Relaxed structures: Li3UO4

One point defect at a time was put into Li3UO4: Li vacancy (site 1 of 2); U vacancy. The perfect cell has 40 atoms. In each cell the atoms and the lattice relaxed.

A neutral Li vacancy (site 1 of 2) in Li3UO4 (I4/mmm), 40-atom cell, spin-polarized, relaxed in PBEsol:
{"group": "I-4", "cell": {"a": 9.91, "c": 8.375}, "sites": [["Li", "2a", 0, 0, 0], ["Li", "2c", 0, 0.5, 0.25], ["Li", "8g", 0.0989, 0.802, 0.7325], ["Li", "8g", 0.0989, 0.2946, 0.0012], ["Li", "8g", 0.1065, 0.3066, 0.4986], ["O", "4e", 0, 0, 0.243], ["O", "4f", 0, 0.5, 0.5124], ["O", "8g", 0.097, 0.8, 0.0202], ["O", "8g", 0.0971, 0.2986, 0.7466], ["O", "8g", 0.1012, 0.2997, 0.254], ["O", "8g", 0.1099, 0.7867, 0.4908], ["U", "2d", 0, 0.5, 0.75], ["U", "8g", 0.0984, 0.8023, 0.2575]]}

A neutral U vacancy in Li3UO4 (I4/mmm), 40-atom cell, spin-polarized, relaxed in PBEsol:
{"group": "I4/m", "cell": {"a": 9.909, "c": 8.186}, "sites": [["Li", "2b", 0, 0, 0.5], ["Li", "4d", 0, 0.5, 0.25], ["Li", "8h", 0.0924, 0.2795, 0], ["Li", "16i", 0.085, 0.8296, 0.2298], ["O", "4c", 0, 0.5, 0], ["O", "4e", 0, 0, 0.2636], ["O", "8h", 0.0994, 0.7972, 0.5], ["O", "8h", 0.1142, 0.778, 0], ["O", "16i", 0.0886, 0.2959, 0.2611], ["U", "8h", 0.0943, 0.2967, 0.5]]}
